Computed properties of PtZnO2 (P4/nmm)

This crystal was modelled from SnGeO2 (C2/m; itself made from SnO by substitution) by replacing Ge by Zn, then replacing Sn by Pt.

rev-vdW-DF2: plane-wave DFT (VASP), gave the structure
r2SCAN: meta-GGA DFT (VASP), at the rev-vdW-DF2 geometry

Computing times, on virtual CPUs of a shared server
Method | k-points | One run
rev-vdW-DF2 (VASP) | 9×9×4 | 2.8 min on 1 CPU
r2SCAN (VASP) | 9×9×4 | 8.2 min on 1 CPU
One run is the wall time to compute the 8-atom cell from scratch, at fixed geometry with those k-points, plus any analysis of its bands, orbitals and charges, which differs between methods.

The cell's proportions changed by 33% as it relaxed. Spin-orbit coupling is left out of the properties listed below, though the crystal holds Pt.

The crystal is tetragonal (P4/nmm). Its primitive cell in POSCAR format:
PtZnO2
1.0
2.8291 -2.8291 0
2.8291 2.8291 0
0 0 6.1845
O Zn Pt
4 2 2
Direct
0.75 0.25 0.2677
0.25 0.75 0.7323
0.75 0.25 0.7323
0.25 0.75 0.2677
0.75 0.75 0.3707
0.25 0.25 0.6293
0.75 0.75 0.8038
0.25 0.25 0.1962

Zn has 4 O at 2.10 Å; Pt has 4 O at 2.05 Å.

Band gap (eV): rev-vdW-DF2 gives 0.77, r2SCAN gives 1.07
Formation energy (eV/atom): rev-vdW-DF2 gives −0.638
Volume per atom (Å³): rev-vdW-DF2 gives 12.38

In rev-vdW-DF2 the gap is nearly direct; the valence edge is mainly Pt d and O p; the conduction edge is mainly Pt d.